Relaxed structures: Ag2HgGeSe4

In Ag2HgGeSe4, every Se atom was replaced by S or Te. Each began in the structure of Ag2HgGeSe4, and the atoms and the lattice relaxed within its symmetry.

Ag2HgGeS4 (Pmn21), relaxed in r2SCAN (VASP):
{"group": "Pmn2_1", "cell": {"a": 7.814, "b": 7.084, "c": 6.683}, "sites": [["Ag", "4b", 0.2429, 0.8294, 0.0027], ["Ge", "2a", 0, 0.3274, 0.02], ["Hg", "2a", 0, 0.6363, 0.5191], ["S", "2a", 0, 0.3142, 0.6864], ["S", "2a", 0, 0.6226, 0.133], ["S", "4b", 0.2307, 0.1698, 0.1276]]}

Ag2HgGeS4 (Pmn21), relaxed in PBEsol (VASP):
{"group": "Pmn2_1", "cell": {"a": 7.786, "b": 6.965, "c": 6.608}, "sites": [["Ag", "4b", 0.2444, 0.8276, 0.0032], ["Ge", "2a", 0, 0.3276, 0.0199], ["Hg", "2a", 0, 0.6394, 0.5189], ["S", "2a", 0, 0.3118, 0.6814], ["S", "2a", 0, 0.6298, 0.132], ["S", "4b", 0.2321, 0.167, 0.1302]]}

Ag2HgGeTe4 (Pmn21), relaxed in PBEsol (VASP):
{"group": "Pmn2_1", "cell": {"a": 8.876, "b": 7.667, "c": 7.337}, "sites": [["Ag", "4b", 0.2463, 0.8232, 0.0051], ["Ge", "2a", 0, 0.333, 0.0187], ["Hg", "2a", 0, 0.6475, 0.523], ["Te", "2a", 0, 0.3078, 0.6616], ["Te", "2a", 0, 0.6538, 0.1352], ["Te", "4b", 0.2379, 0.1616, 0.1351]]}

Ag2HgGeS4 (Pmn21), held on the lattice of Ag2HgGeSe4, relaxed in r2SCAN (VASP):
{"group": "Pmn2_1", "cell": {"a": 8.243, "b": 7.373, "c": 6.993}, "sites": [["Ag", "4b", 0.248, 0.8286, 0.0053], ["Ge", "2a", 0, 0.3297, 0.0213], ["Hg", "2a", 0, 0.6285, 0.5118], ["S", "2a", 0, 0.3192, 0.6934], ["S", "2a", 0, 0.6208, 0.1307], ["S", "4b", 0.2254, 0.1794, 0.1257]]}

Ag2HgGeS4 (Pmn21), held on the lattice of Ag2HgGeSe4, relaxed in PBEsol (VASP):
{"group": "Pmn2_1", "cell": {"a": 8.228, "b": 7.261, "c": 6.915}, "sites": [["Ag", "4b", 0.2487, 0.8274, 0.0073], ["Ge", "2a", 0, 0.3291, 0.0201], ["Hg", "2a", 0, 0.6349, 0.5127], ["S", "2a", 0, 0.3162, 0.6857], ["S", "2a", 0, 0.6279, 0.1281], ["S", "4b", 0.2271, 0.1753, 0.1288]]}
